Orthorhombic Ru3Ni2Si10 from first principles

Ru3Ni2Si10 was built from Co3Ni2Si10 (Immm; itself made from CoSi2 by substitution) by replacing Co by Ru.

Method
The geometry is from PBE (Quantum ESPRESSO, 45 Ry cutoff) under symmetry constraints.

Computing times, on virtual CPUs of a shared server
Method | k-points | One run
PBE (Quantum ESPRESSO) | 8×8×8 | 4.3 min on 16 CPUs
r2SCAN+rVV10 (VASP) | 8×8×8 | not given
One run is the wall time to compute the 15-atom cell from scratch, at fixed geometry with those k-points, plus any analysis of its bands, orbitals and charges, which differs between methods.

The density of states is a broadened average over interpolated bands, and can be 20% or more from the value at the Fermi level itself. The properties listed below are for a state with no moment on Ni.

Structure
The crystal is orthorhombic, Immm (No. 71), with a = 3.835 Å, b = 5.786 Å, c = 19.482 Å. Its sites are Si 8l (0, 0.232, 0.1986), 8l (0, 0.266, 0.4013), 4g (0, 0.235, 0); Ru 4i (0, 0, 0.3047), 2c (0, 0, 1/2); Ni 4i (0, 0, 0.0980).

Properties
Method | Formation energy (eV/atom) | Volume per atom (Å³) | Density of states within 0.4 eV of E_F (states/eV per atom)
PBE | −0.327 | 14.41 | 0.41

It has no band gap in PBE, and the states at the Fermi level are mainly Ru d and Si p. The machine-learned potential MACE-MPA-0 has no result, as it relaxes the crystal to another structure.